Relaxed structures: Cu3BiSe4

In Cu3BiSe4, a fraction x of the Cu atoms was replaced by Au. Every composition used one cell of 8 atoms with 3 of these sites, and the atoms and the lattice relaxed.

Cu3BiSe4 (I-42m), relaxed in BEEF-vdW (VASP):
{"group": "I-42m", "cell": {"a": 5.848, "c": 11.615}, "sites": [["Bi", "2a", 0, 0, 0], ["Cu", "2b", 0, 0, 0.5], ["Cu", "4d", 0, 0.5, 0.25], ["Se", "8i", 0.2232, 0.2232, 0.6377]]}

Cu3BiSe4 (I-42m), relaxed in r2SCAN+rVV10 (our DFT code):
{"group": "I-42m", "cell": {"a": 5.705, "c": 11.307}, "sites": [["Bi", "2a", 0, 0, 0], ["Cu", "2b", 0, 0, 0.5], ["Cu", "4d", 0, 0.5, 0.25], ["Se", "8i", 0.2214, 0.2214, 0.6386]]}

Cu2AuBiSe4 (I-42m), relaxed in PBEsol (our DFT code):
{"group": "I-42m", "cell": {"a": 5.734, "c": 11.743}, "sites": [["Au", "2b", 0, 0, 0.5], ["Bi", "2a", 0, 0, 0], ["Cu", "4d", 0, 0.5, 0.25], ["Se", "8i", 0.2328, 0.2328, 0.6457]]}

Cu2AuBiSe4 (I-42m), relaxed in BEEF-vdW (VASP):
{"group": "I-42m", "cell": {"a": 5.916, "c": 12.034}, "sites": [["Au", "2b", 0, 0, 0.5], ["Bi", "2a", 0, 0, 0], ["Cu", "4d", 0, 0.5, 0.25], ["Se", "8i", 0.2363, 0.2363, 0.6442]]}

Cu2AuBiSe4 (I-42m), relaxed in r2SCAN+rVV10 (our DFT code):
{"group": "I-42m", "cell": {"a": 5.751, "c": 11.784}, "sites": [["Au", "2b", 0, 0, 0.5], ["Bi", "2a", 0, 0, 0], ["Cu", "4d", 0, 0.5, 0.25], ["Se", "8i", 0.2346, 0.2346, 0.6451]]}

Cu2AuBiSe4 (I-42m), relaxed in HSE06 (our DFT code):
{"group": "I-42m", "cell": {"a": 5.871, "c": 11.55}, "sites": [["Au", "2b", 0, 0, 0.5], ["Bi", "2a", 0, 0, 0], ["Cu", "4d", 0, 0.5, 0.25], ["Se", "8i", 0.243, 0.243, 0.6406]]}

CuAu2BiSe4 (I-42m), relaxed in PBEsol (our DFT code):
{"group": "I-42m", "cell": {"a": 5.934, "c": 11.575}, "sites": [["Au", "4d", 0, 0.5, 0.25], ["Bi", "2a", 0, 0, 0], ["Cu", "2b", 0, 0, 0.5], ["Se", "8i", 0.2192, 0.2192, 0.6278]]}

CuAu2BiSe4 (I-42m), relaxed in HSE06 (our DFT code):
{"group": "I-42m", "cell": {"a": 5.928, "c": 11.925}, "sites": [["Au", "4d", 0, 0.5, 0.25], ["Bi", "2a", 0, 0, 0], ["Cu", "2b", 0, 0, 0.5], ["Se", "8i", 0.2267, 0.2267, 0.626]]}

Au3BiSe4 (I-42m), unstable to distortion according to a learned potential, relaxed in BEEF-vdW (VASP):
{"group": "I-42m", "cell": {"a": 6.201, "c": 12.271}, "sites": [["Au", "2b", 0, 0, 0.5], ["Au", "4d", 0, 0.5, 0.25], ["Bi", "2a", 0, 0, 0], ["Se", "8i", 0.2355, 0.2355, 0.6321]]}

Au3BiSe4 (I-42m), unstable to distortion according to a learned potential, relaxed in r2SCAN+rVV10 (our DFT code):
{"group": "I-42m", "cell": {"a": 6.055, "c": 11.881}, "sites": [["Au", "2b", 0, 0, 0.5], ["Au", "4d", 0, 0.5, 0.25], ["Bi", "2a", 0, 0, 0], ["Se", "8i", 0.2334, 0.2334, 0.6333]]}

Au3BiSe4 (I-42m), unstable to distortion according to a learned potential, relaxed in HSE06 (our DFT code):
{"group": "I-42m", "cell": {"a": 6.062, "c": 12.025}, "sites": [["Au", "2b", 0, 0, 0.5], ["Au", "4d", 0, 0.5, 0.25], ["Bi", "2a", 0, 0, 0], ["Se", "8i", 0.238, 0.238, 0.6312]]}
